Relaxed structures: Ru

The outermost plane of Ru on both faces of a (10-10) film of Ru was replaced by Ni, Ir or Pt. The film has 6 atoms in its cell. They relaxed, at the in-plane lattice that an earlier step gave it.

A (10-10) film of Ru, about 7 Å thick, relaxed in PBE (GPAW):
6
Lattice="2.7218 0 0 0 4.2893 0 0 0 18.5" pbc="T T F"
Ru 1.361 3.217 6.638
Ru 0 1.072 7.28
Ru 0 3.217 8.879
Ru 1.361 1.072 9.621
Ru 1.361 3.217 11.22
Ru 0 1.072 11.862

A (10-10) film of Ru, about 7 Å thick, with Ni for the outermost Ru, relaxed in PBE (GPAW):
6
Lattice="2.7218 0 0 0 4.2893 0 0 0 18.2333" pbc="T T F"
Ni 1.361 3.217 6.644
Ru 0 1.072 7.191
Ru 0 3.217 8.77
Ru 1.361 1.072 9.464
Ru 1.361 3.217 11.042
Ni 0 1.072 11.589

A (10-10) film of Ru, about 7 Å thick, with Ir for the outermost Ru, relaxed in PBE (GPAW):
6
Lattice="2.7218 0 0 0 4.2893 0 0 0 18.2333" pbc="T T F"
Ir 1.361 3.217 6.507
Ru 0 1.072 7.134
Ru 0 3.217 8.79
Ru 1.361 1.072 9.443
Ru 1.361 3.217 11.099
Ir 0 1.072 11.727

A (10-10) film of Ru, about 7 Å thick, with Pt for the outermost Ru, relaxed in PBE (GPAW):
6
Lattice="2.7218 0 0 0 4.2893 0 0 0 18.2333" pbc="T T F"
Pt 1.361 3.217 6.421
Ru 0 1.072 7.193
Ru 0 3.217 8.807
Ru 1.361 1.072 9.427
Ru 1.361 3.217 11.04
Pt 0 1.072 11.812
